HfZr2Ta3N6 (Pmm2)

HfZr2Ta3N6 was built from HfTi2Nb3N6 (Pmm2; itself made from TiN by substitution) by replacing Nb by Ta, then replacing Ti by Zr.

Method
The geometry is from PBE (420 eV cutoff) under symmetry constraints. Values from the machine-learned potential MACE-MPA-0 follow a separate relaxation.

Computing times, on virtual CPUs of a shared Intel Xeon (Granite Rapids) server
Method | k-points | One run
PBE | 10×7×3 | 2 min on 1 CPU
r2SCAN | 10×7×3 | 1.7 min on 1 CPU
MACE-MPA-0 | n/a | under 1 s on 1 CPU
One run is the wall time to compute the 12-atom cell from scratch, at fixed geometry with those k-points, plus any analysis of its bands, orbitals and charges, which differs between methods.

A machine-learned potential finds that this structure, once disturbed, distorts and gains at least 15 meV per atom. The density of states is a broadened average over interpolated bands, and can be 20% or more from the value at the Fermi level itself.

Properties
Property | Method and value
Formation energy (eV/atom) | PBE gives −1.274, MACE-MPA-0 gives −1.349
Volume per atom (Å³) | PBE gives 11.35, MACE-MPA-0 gives 11.48
Density of states within 0.4 eV of E_F (states/eV per atom) | PBE gives 0.36

It has no band gap in PBE, and the states at the Fermi level are mainly Ta d and Zr d.

Stability
At 0 K, MACE-MPA-0 finds it unstable, with imaginary vibration at the zone centre (down to 111i cm⁻¹).

Structure
The crystal is orthorhombic (Pmm2). Its primitive cell in JSON:
{"lattice_angstrom": [[0.0, 0.0, -3.179], [0.0, 4.4875, 0.0], [9.5437, 0.0, 0.0]], "species": ["N", "N", "N", "N", "N", "N", "Zr", "Zr", "Ta", "Ta", "Ta", "Hf"], "fractional": [[0.0, 0.5, 0.9992], [0.5, 0.0, 0.1646], [0.0, 0.5, 0.3311], [0.5, 0.0, 0.4966], [0.0, 0.5, 0.6679], [0.5, 0.0, 0.8406], [0.0, 0.0, 0.3314], [0.0, 0.0, 0.6633], [0.0, 0.0, 0.007], [0.5, 0.5, 0.1617], [0.5, 0.5, 0.5015], [0.5, 0.5, 0.8351]]}